Relaxed structures: TaOTe

Hydrostatic pressure was applied to TaOTe. The atoms and the lattice relaxed at each pressure.

TaOTe (Pmn21), at 2.5 GPa, relaxed in PBEsol (VASP):
{"group": "Pmn2_1", "cell": {"a": 3.533, "b": 5.275, "c": 5.566}, "sites": [["O", "2a", 0, 0.3947, 0.2804], ["Ta", "2a", 0, 0.5885, 0.9628], ["Te", "2a", 0, 0.1109, 0.7567]]}

TaOTe (Pmn21), at 5 GPa, relaxed in PBEsol (VASP):
{"group": "Pmn2_1", "cell": {"a": 3.518, "b": 5.226, "c": 5.542}, "sites": [["O", "2a", 0, 0.3925, 0.2801], ["Ta", "2a", 0, 0.5892, 0.9627], ["Te", "2a", 0, 0.1091, 0.7572]]}

TaOTe (Pmn21), at 7.5 GPa, relaxed in PBEsol (VASP):
{"group": "Pmn2_1", "cell": {"a": 3.504, "b": 5.185, "c": 5.518}, "sites": [["O", "2a", 0, 0.3904, 0.2797], ["Ta", "2a", 0, 0.5896, 0.9627], ["Te", "2a", 0, 0.1077, 0.7576]]}
